Relaxed structures: BaCaO2

In BaCaO2, every Ca atom was replaced by Mg, Sr, Cd or Pb. Each began in the structure of BaCaO2, and the atoms and the lattice relaxed within its symmetry.

BaCaO2 (P4/mmm), relaxed in r2SCAN (our DFT code):
{"group": "P4/mmm", "cell": {"a": 3.714, "c": 5.233}, "sites": [["Ba", "1d", 0.5, 0.5, 0.5], ["Ca", "1a", 0, 0, 0], ["O", "1b", 0, 0, 0.5], ["O", "1c", 0.5, 0.5, 0]]}

BaCaO2 (P4/mmm), relaxed in OFR2 (VASP):
{"group": "P4/mmm", "cell": {"a": 3.684, "c": 5.19}, "sites": [["Ba", "1d", 0.5, 0.5, 0.5], ["Ca", "1a", 0, 0, 0], ["O", "1b", 0, 0, 0.5], ["O", "1c", 0.5, 0.5, 0]]}

BaCaO2 (P4/mmm), relaxed in r2SCAN+rVV10 (our DFT code):
{"group": "P4/mmm", "cell": {"a": 3.699, "c": 5.214}, "sites": [["Ba", "1d", 0.5, 0.5, 0.5], ["Ca", "1a", 0, 0, 0], ["O", "1b", 0, 0, 0.5], ["O", "1c", 0.5, 0.5, 0]]}

BaCaO2 (P4/mmm), relaxed in HISS (our DFT code):
{"group": "P4/mmm", "cell": {"a": 3.699, "c": 5.213}, "sites": [["Ba", "1d", 0.5, 0.5, 0.5], ["Ca", "1a", 0, 0, 0], ["O", "1b", 0, 0, 0.5], ["O", "1c", 0.5, 0.5, 0]]}

BaMgO2 (P4/mmm), unstable to distortion according to a learned potential, relaxed in r2SCAN (our DFT code):
{"group": "P4/mmm", "cell": {"a": 3.63, "c": 5.074}, "sites": [["Ba", "1d", 0.5, 0.5, 0.5], ["Mg", "1a", 0, 0, 0], ["O", "1b", 0, 0, 0.5], ["O", "1c", 0.5, 0.5, 0]]}

BaMgO2 (P4/mmm), unstable to distortion according to a learned potential, relaxed in PBEsol (our DFT code):
{"group": "P4/mmm", "cell": {"a": 3.608, "c": 5.04}, "sites": [["Ba", "1d", 0.5, 0.5, 0.5], ["Mg", "1a", 0, 0, 0], ["O", "1b", 0, 0, 0.5], ["O", "1c", 0.5, 0.5, 0]]}

BaMgO2 (P4/mmm), unstable to distortion according to a learned potential, relaxed in LDA (VASP):
{"group": "P4/mmm", "cell": {"a": 3.574, "c": 4.993}, "sites": [["Ba", "1d", 0.5, 0.5, 0.5], ["Mg", "1a", 0, 0, 0], ["O", "1b", 0, 0, 0.5], ["O", "1c", 0.5, 0.5, 0]]}

BaMgO2 (P4/mmm), unstable to distortion according to a learned potential, relaxed in OFR2 (VASP):
{"group": "P4/mmm", "cell": {"a": 3.606, "c": 5.032}, "sites": [["Ba", "1d", 0.5, 0.5, 0.5], ["Mg", "1a", 0, 0, 0], ["O", "1b", 0, 0, 0.5], ["O", "1c", 0.5, 0.5, 0]]}

BaMgO2 (P4/mmm), unstable to distortion according to a learned potential, relaxed in r2SCAN+rVV10 (our DFT code):
{"group": "P4/mmm", "cell": {"a": 3.617, "c": 5.06}, "sites": [["Ba", "1d", 0.5, 0.5, 0.5], ["Mg", "1a", 0, 0, 0], ["O", "1b", 0, 0, 0.5], ["O", "1c", 0.5, 0.5, 0]]}

BaMgO2 (P4/mmm), unstable to distortion according to a learned potential, relaxed in HISS (our DFT code):
{"group": "P4/mmm", "cell": {"a": 3.609, "c": 5.041}, "sites": [["Ba", "1d", 0.5, 0.5, 0.5], ["Mg", "1a", 0, 0, 0], ["O", "1b", 0, 0, 0.5], ["O", "1c", 0.5, 0.5, 0]]}

BaSrO2 (P4/mmm), relaxed in r2SCAN (our DFT code):
{"group": "P4/mmm", "cell": {"a": 3.8, "c": 5.368}, "sites": [["Ba", "1d", 0.5, 0.5, 0.5], ["O", "1b", 0, 0, 0.5], ["O", "1c", 0.5, 0.5, 0], ["Sr", "1a", 0, 0, 0]]}

BaSrO2 (P4/mmm), relaxed in LDA (VASP):
{"group": "P4/mmm", "cell": {"a": 3.732, "c": 5.273}, "sites": [["Ba", "1d", 0.5, 0.5, 0.5], ["O", "1b", 0, 0, 0.5], ["O", "1c", 0.5, 0.5, 0], ["Sr", "1a", 0, 0, 0]]}

BaSrO2 (P4/mmm), relaxed in OFR2 (VASP):
{"group": "P4/mmm", "cell": {"a": 3.771, "c": 5.328}, "sites": [["Ba", "1d", 0.5, 0.5, 0.5], ["O", "1b", 0, 0, 0.5], ["O", "1c", 0.5, 0.5, 0], ["Sr", "1a", 0, 0, 0]]}

BaSrO2 (P4/mmm), relaxed in r2SCAN+rVV10 (our DFT code):
{"group": "P4/mmm", "cell": {"a": 3.784, "c": 5.346}, "sites": [["Ba", "1d", 0.5, 0.5, 0.5], ["O", "1b", 0, 0, 0.5], ["O", "1c", 0.5, 0.5, 0], ["Sr", "1a", 0, 0, 0]]}

BaSrO2 (P4/mmm), relaxed in HISS (our DFT code):
{"group": "P4/mmm", "cell": {"a": 3.782, "c": 5.343}, "sites": [["Ba", "1d", 0.5, 0.5, 0.5], ["O", "1b", 0, 0, 0.5], ["O", "1c", 0.5, 0.5, 0], ["Sr", "1a", 0, 0, 0]]}

BaCdO2 (P4/mmm), unstable to distortion according to a learned potential, relaxed in LDA (VASP):
{"group": "P4/mmm", "cell": {"a": 3.615, "c": 5.066}, "sites": [["Ba", "1d", 0.5, 0.5, 0.5], ["Cd", "1a", 0, 0, 0], ["O", "1b", 0, 0, 0.5], ["O", "1c", 0.5, 0.5, 0]]}

BaCdO2 (P4/mmm), unstable to distortion according to a learned potential, relaxed in OFR2 (VASP):
{"group": "P4/mmm", "cell": {"a": 3.662, "c": 5.113}, "sites": [["Ba", "1d", 0.5, 0.5, 0.5], ["Cd", "1a", 0, 0, 0], ["O", "1b", 0, 0, 0.5], ["O", "1c", 0.5, 0.5, 0]]}

BaCdO2 (P4/mmm), unstable to distortion according to a learned potential, relaxed in r2SCAN+rVV10 (our DFT code):
{"group": "P4/mmm", "cell": {"a": 3.666, "c": 5.123}, "sites": [["Ba", "1d", 0.5, 0.5, 0.5], ["Cd", "1a", 0, 0, 0], ["O", "1b", 0, 0, 0.5], ["O", "1c", 0.5, 0.5, 0]]}

BaCdO2 (P4/mmm), unstable to distortion according to a learned potential, relaxed in HSE06 (our DFT code):
{"group": "P4/mmm", "cell": {"a": 3.683, "c": 5.12}, "sites": [["Ba", "1d", 0.5, 0.5, 0.5], ["Cd", "1a", 0, 0, 0], ["O", "1b", 0, 0, 0.5], ["O", "1c", 0.5, 0.5, 0]]}

BaCdO2 (P4/mmm), unstable to distortion according to a learned potential, relaxed in HISS (our DFT code):
{"group": "P4/mmm", "cell": {"a": 3.666, "c": 5.098}, "sites": [["Ba", "1d", 0.5, 0.5, 0.5], ["Cd", "1a", 0, 0, 0], ["O", "1b", 0, 0, 0.5], ["O", "1c", 0.5, 0.5, 0]]}

BaPbO2 (P4/mmm), unstable to distortion according to a learned potential, relaxed in r2SCAN (our DFT code):
{"group": "P4/mmm", "cell": {"a": 3.816, "c": 5.342}, "sites": [["Ba", "1d", 0.5, 0.5, 0.5], ["O", "1b", 0, 0, 0.5], ["O", "1c", 0.5, 0.5, 0], ["Pb", "1a", 0, 0, 0]]}

BaPbO2 (P4/mmm), unstable to distortion according to a learned potential, relaxed in PBEsol (our DFT code):
{"group": "P4/mmm", "cell": {"a": 3.785, "c": 5.293}, "sites": [["Ba", "1d", 0.5, 0.5, 0.5], ["O", "1b", 0, 0, 0.5], ["O", "1c", 0.5, 0.5, 0], ["Pb", "1a", 0, 0, 0]]}

BaPbO2 (P4/mmm), unstable to distortion according to a learned potential, relaxed in LDA (VASP):
{"group": "P4/mmm", "cell": {"a": 3.742, "c": 5.238}, "sites": [["Ba", "1d", 0.5, 0.5, 0.5], ["O", "1b", 0, 0, 0.5], ["O", "1c", 0.5, 0.5, 0], ["Pb", "1a", 0, 0, 0]]}

BaPbO2 (P4/mmm), unstable to distortion according to a learned potential, relaxed in OFR2 (VASP):
{"group": "P4/mmm", "cell": {"a": 3.785, "c": 5.296}, "sites": [["Ba", "1d", 0.5, 0.5, 0.5], ["O", "1b", 0, 0, 0.5], ["O", "1c", 0.5, 0.5, 0], ["Pb", "1a", 0, 0, 0]]}

BaPbO2 (P4/mmm), unstable to distortion according to a learned potential, relaxed in r2SCAN+rVV10 (our DFT code):
{"group": "P4/mmm", "cell": {"a": 3.798, "c": 5.319}, "sites": [["Ba", "1d", 0.5, 0.5, 0.5], ["O", "1b", 0, 0, 0.5], ["O", "1c", 0.5, 0.5, 0], ["Pb", "1a", 0, 0, 0]]}

BaPbO2 (P4/mmm), unstable to distortion according to a learned potential, relaxed in HSE06 (our DFT code):
{"group": "P4/mmm", "cell": {"a": 3.811, "c": 5.332}, "sites": [["Ba", "1d", 0.5, 0.5, 0.5], ["O", "1b", 0, 0, 0.5], ["O", "1c", 0.5, 0.5, 0], ["Pb", "1a", 0, 0, 0]]}

BaPbO2 (P4/mmm), unstable to distortion according to a learned potential, relaxed in HISS (our DFT code):
{"group": "P4/mmm", "cell": {"a": 3.798, "c": 5.319}, "sites": [["Ba", "1d", 0.5, 0.5, 0.5], ["O", "1b", 0, 0, 0.5], ["O", "1c", 0.5, 0.5, 0], ["Pb", "1a", 0, 0, 0]]}

BaPbO2 (P4/mmm), held on the lattice of BaCaO2, relaxed in r2SCAN (our DFT code):
{"group": "P4/mmm", "cell": {"a": 3.714, "c": 5.232}, "sites": [["Ba", "1d", 0.5, 0.5, 0.5], ["O", "1b", 0, 0, 0.5], ["O", "1c", 0.5, 0.5, 0], ["Pb", "1a", 0, 0, 0]]}

BaPbO2 (P4/mmm), held on the lattice of BaCaO2, relaxed in PBEsol (our DFT code):
{"group": "P4/mmm", "cell": {"a": 3.685, "c": 5.19}, "sites": [["Ba", "1d", 0.5, 0.5, 0.5], ["O", "1b", 0, 0, 0.5], ["O", "1c", 0.5, 0.5, 0], ["Pb", "1a", 0, 0, 0]]}

BaPbO2 (P4/mmm), held on the lattice of BaCaO2, relaxed in LDA (VASP):
{"group": "P4/mmm", "cell": {"a": 3.646, "c": 5.137}, "sites": [["Ba", "1d", 0.5, 0.5, 0.5], ["O", "1b", 0, 0, 0.5], ["O", "1c", 0.5, 0.5, 0], ["Pb", "1a", 0, 0, 0]]}

BaPbO2 (P4/mmm), held on the lattice of BaCaO2, relaxed in OFR2 (VASP):
{"group": "P4/mmm", "cell": {"a": 3.684, "c": 5.19}, "sites": [["Ba", "1d", 0.5, 0.5, 0.5], ["O", "1b", 0, 0, 0.5], ["O", "1c", 0.5, 0.5, 0], ["Pb", "1a", 0, 0, 0]]}

BaPbO2 (P4/mmm), held on the lattice of BaCaO2, relaxed in r2SCAN+rVV10 (our DFT code):
{"group": "P4/mmm", "cell": {"a": 3.699, "c": 5.214}, "sites": [["Ba", "1d", 0.5, 0.5, 0.5], ["O", "1b", 0, 0, 0.5], ["O", "1c", 0.5, 0.5, 0], ["Pb", "1a", 0, 0, 0]]}

BaPbO2 (P4/mmm), held on the lattice of BaCaO2, relaxed in HSE06 (our DFT code):
{"group": "P4/mmm", "cell": {"a": 3.708, "c": 5.223}, "sites": [["Ba", "1d", 0.5, 0.5, 0.5], ["O", "1b", 0, 0, 0.5], ["O", "1c", 0.5, 0.5, 0], ["Pb", "1a", 0, 0, 0]]}

BaPbO2 (P4/mmm), held on the lattice of BaCaO2, relaxed in HISS (our DFT code):
{"group": "P4/mmm", "cell": {"a": 3.699, "c": 5.213}, "sites": [["Ba", "1d", 0.5, 0.5, 0.5], ["O", "1b", 0, 0, 0.5], ["O", "1c", 0.5, 0.5, 0], ["Pb", "1a", 0, 0, 0]]}
